Relaxed structures: Pt5Zn4Ga

Films of Pt5Zn4Ga with (101) faces were cut to different thicknesses. Each has the bulk's composition, and bare surfaces. Indices refer to the conventional cell of the ordered crystal (P4/mmm). On the tetragonal axes of the simpler crystal in which Zn and Ga aren't told apart, (101) is of the type {501}. The in-plane lattice was held at the bulk's, and all atoms relaxed.

Pt5Zn4Ga (P4/mmm), relaxed in PBEsol:
{"group": "P4/mmm", "cell": {"a": 2.834, "c": 17.523}, "sites": [["Ga", "1d", 0.5, 0.5, 0.5], ["Pt", "1a", 0, 0, 0], ["Pt", "2g", 0, 0, 0.1984], ["Pt", "2g", 0, 0, 0.4013], ["Zn", "2h", 0.5, 0.5, 0.0989], ["Zn", "2h", 0.5, 0.5, 0.2967]]}

The (101) surface of Pt5Zn4Ga (P4/mmm), 5.6 Å film, relaxed in PBEsol:
20
Lattice="17.7505 0 0 0 2.8342 0 0 0 18.0434" pbc="T T F"
Zn 1.582 1.417 6.521
Pt 10.743 0 6.68
Zn 5.079 1.417 6.978
Pt 13.538 0 7.399
Ga 8.9 1.417 7.494
Pt 0.031 0 7.886
Pt 3.164 0 7.88
Zn 15.545 1.417 8.047
Pt 6.907 0 8.147
Zn 11.696 1.417 8.537
Zn 4.697 1.417 9.507
Pt 9.486 0 9.897
Zn 0.848 1.417 9.997
Pt 13.229 0 10.163
Pt 16.362 0 10.157
Ga 7.493 1.417 10.549
Pt 2.855 0 10.644
Zn 11.314 1.417 11.066
Pt 5.65 0 11.363
Zn 14.811 1.417 11.522

The (101) surface of Pt5Zn4Ga (P4/mmm), 8.4 Å film, relaxed in PBEsol:
30
Lattice="17.7505 0 0 0 2.8342 0 0 0 20.8413" pbc="T T F"
Zn 1.558 1.417 6.444
Pt 11.405 0 6.778
Pt 14.311 0 6.903
Pt 17.234 0 7.029
Ga 9.499 1.417 7.531
Zn 5.374 1.417 7.609
Pt 3.191 0 7.853
Pt 7.459 0 8.253
Zn 12.716 1.417 8.391
Zn 15.613 1.417 8.562
Zn 0.736 1.417 8.861
Pt 10.035 0 9.801
Zn 4.025 1.417 9.92
Pt 14.003 0 10.182
Pt 16.845 0 10.421
Ga 7.97 1.417 10.421
Pt 1.937 0 10.659
Zn 11.915 1.417 10.921
Pt 5.905 0 11.04
Zn 15.204 1.417 11.98
Zn 0.327 1.417 12.28
Zn 3.224 1.417 12.45
Pt 8.481 0 12.588
Pt 12.749 0 12.988
Zn 10.567 1.417 13.232
Ga 6.441 1.417 13.311
Pt 16.457 0 13.812
Pt 1.629 0 13.938
Pt 4.536 0 14.063
Zn 14.383 1.417 14.397

The (101) surface of Pt5Zn4Ga (P4/mmm), 11.2 Å film, relaxed in PBEsol:
40
Lattice="17.7505 0 0 0 2.8342 0 0 0 23.6392" pbc="T T F"
Pt 11.104 0 6.349
Zn 1.699 1.417 6.766
Ga 9.18 1.417 6.907
Pt 13.773 0 7.15
Zn 5.192 1.417 7.391
Pt 17.557 0 7.71
Pt 7.278 0 7.826
Pt 3.252 0 8.291
Zn 11.933 1.417 8.307
Zn 15.476 1.417 8.456
Pt 9.831 0 9.33
Zn 1.144 1.417 9.415
Pt 13.54 0 9.881
Ga 7.756 1.417 10.016
Zn 4.602 1.417 10.075
Pt 16.782 0 10.385
Zn 11.4 1.417 10.899
Pt 2.591 0 11.083
Pt 6.268 0 11.516
Zn 14.947 1.417 11.582
Pt 9.219 0 12.123
Zn 0.541 1.417 12.058
Pt 12.897 0 12.556
Zn 4.088 1.417 12.741
Pt 16.456 0 13.254
Ga 7.732 1.417 13.623
Zn 10.885 1.417 13.564
Pt 1.948 0 13.758
Zn 14.343 1.417 14.224
Pt 5.656 0 14.309
Zn 0.012 1.417 15.183
Pt 12.236 0 15.348
Zn 3.555 1.417 15.333
Pt 8.209 0 15.813
Pt 15.681 0 15.929
Zn 10.296 1.417 16.248
Pt 1.715 0 16.489
Ga 6.308 1.417 16.732
Zn 13.789 1.417 16.873
Pt 4.384 0 17.29
